Relaxed structures: LiIrGa2

The amount of Pd in strained LiIrGa2 was varied, by putting it in place of one Ir atom in cells of 32 and 16 atoms. In each cell the atoms and the lattice normal to the strained plane relaxed.

LiIrGa2 (I4/mmm), under +1.5% of biaxial strain in the (001) plane, relaxed in LDA (VASP):
{"group": "I4/mmm", "cell": {"a": 4.33, "c": 5.729}, "sites": [["Ga", "4d", 0, 0.5, 0.25], ["Ir", "2a", 0, 0, 0], ["Li", "2b", 0, 0, 0.5]]}

Pd substituting for Ir in LiIrGa2 (I4/mmm), under +1.5% of biaxial strain in the (001) plane, 12.5% Pd, relaxed in PBEsol (GPAW):
{"group": "I4/mmm", "cell": {"a": 8.66, "c": 11.829}, "sites": [["Ga", "16n", 0, 0.2502, 0.3748], ["Ga", "16n", 0, 0.2522, 0.126], ["Ir", "2b", 0, 0, 0.5], ["Ir", "4c", 0, 0.5, 0], ["Ir", "8f", 0.25, 0.25, 0.25], ["Li", "4d", 0, 0.5, 0.25], ["Li", "4e", 0, 0, 0.2504], ["Li", "8h", 0.2495, 0.2495, 0.5], ["Pd", "2a", 0, 0, 0]]}

Pd substituting for Ir in LiIrGa2 (I4/mmm), under +1.5% of biaxial strain in the (001) plane, 25% Pd, relaxed in PBEsol (GPAW):
{"group": "I4/mmm", "cell": {"a": 6.124, "c": 11.866}, "sites": [["Ga", "16m", 0.2464, 0.2464, 0.3738], ["Ir", "2b", 0, 0, 0.5], ["Ir", "4d", 0, 0.5, 0.25], ["Li", "4c", 0, 0.5, 0], ["Li", "4e", 0, 0, 0.2463], ["Pd", "2a", 0, 0, 0]]}

Pd substituting for Ir in LiIrGa2 (I4/mmm), under +1.5% of biaxial strain in the (001) plane, 25% Pd, relaxed in LDA (VASP):
{"group": "I4/mmm", "cell": {"a": 6.124, "c": 11.511}, "sites": [["Ga", "16m", 0.2469, 0.2469, 0.374], ["Ir", "2b", 0, 0, 0.5], ["Ir", "4d", 0, 0.5, 0.25], ["Li", "4c", 0, 0.5, 0], ["Li", "4e", 0, 0, 0.247], ["Pd", "2a", 0, 0, 0]]}
